Relaxed structures: Mn3CuN

In Mn3CuN, a fraction x of the N atoms was replaced by C. Every composition used one cell of 15 atoms with 3 of these sites, and the atoms and the lattice relaxed.

Mn3CuN (R-3m), spin-polarized, not the ground state, relaxed in PBEsol (Quantum ESPRESSO):
{"group": "R-3m", "cell": {"a": 5.263, "c": 6.45}, "sites": [["Cu", "3a", 0, 0, 0], ["Mn", "9e", 0, 0.5, 0], ["N", "3b", 0, 0, 0.5]]}

Mn3CuC (R-3m), spin-polarized, relaxed in PBEsol (Quantum ESPRESSO):
{"group": "R-3m", "cell": {"a": 5.35, "c": 6.546}, "sites": [["C", "3b", 0, 0, 0.5], ["Cu", "3a", 0, 0, 0], ["Mn", "9e", 0, 0.5, 0]]}
